ZrBe (C2/m)

ZrBe was derived from Be (P63/mmc) by replacing 50% of the Be by Zr in an ordered pattern.

Structure relaxed by PBE in the program VASP. Relaxed separately: the machine-learned potential PET-OMAD-S.

Computing times, on virtual CPUs of a shared server
Method | k-points | One run
PBE (VASP) | 13×13×13 | 4 min on 2 CPUs
PET-OMAD-S | n/a | under 1 s on 1 CPU
One run is the wall time to compute the 6-atom cell from scratch, at fixed geometry with those k-points, plus any analysis of its bands, orbitals and charges, which differs between methods.

The cell's proportions changed by 50% as it relaxed. The plasma energy is the unscreened one, from the bands' slopes on the Fermi surface, which was sampled on a fine grid of its own, and not on the k-mesh. It is not the plasmon's energy, which is shifted by transitions between bands. Among metals that have been measured, Drude fits to optical data mostly come within 10% of such values for simple and noble metals. They are up to about 40% lower for transition metals and their compounds, and lower still for strongly correlated ones. The mean over directions is a root mean square. The product ρλ of resistivity and mean free path follows from the Fermi surface alone, which was sampled on a fine grid of its own, and not on the k-mesh. It assumes one mean free path λ for all electrons, and gives neither ρ nor λ by itself. The smaller it is, the less resistivity a thin film's or wire's surfaces add. As a guide to real films it is rough: among metals that have been measured, fits to resistivity against thickness match it for some, and are larger for most, at times tenfold. The mean over directions is a harmonic one.

data_ZrBe
_symmetry_space_group_name_H-M 'C2/m'
_symmetry_Int_Tables_number 12
_cell_length_a 9.655
_cell_length_b 4.101
_cell_length_c 5.384
_cell_angle_alpha 90
_cell_angle_beta 113.53
_cell_angle_gamma 90
loop_
_atom_site_label
_atom_site_fract_x
_atom_site_fract_y
_atom_site_fract_z
Zr1 0.1599 0 0.0543
Be1 0 0.5 0
Be2 0.2356 0 0.5943
Zr2 0 0.5 0.5

Property | Method and value
Formation energy (eV/atom) | PBE gives 0.025, PET-OMAD-S gives 0.028
Volume per atom (Å³) | PBE gives 16.29, PET-OMAD-S gives 15.77
Drude plasma energy (mean over directions), in eV | PBE gives 3.44
Resistivity times mean free path, ρλ (mean over directions), in 10⁻¹⁶ Ω m² | PBE gives 15.3

It has no band gap in PBE, and the states at the Fermi level are mainly Zr d.

At 0 K, PET-OMAD-S finds no imaginary vibration in a supercell of 48 atoms. In PBE it is unstable against its elements.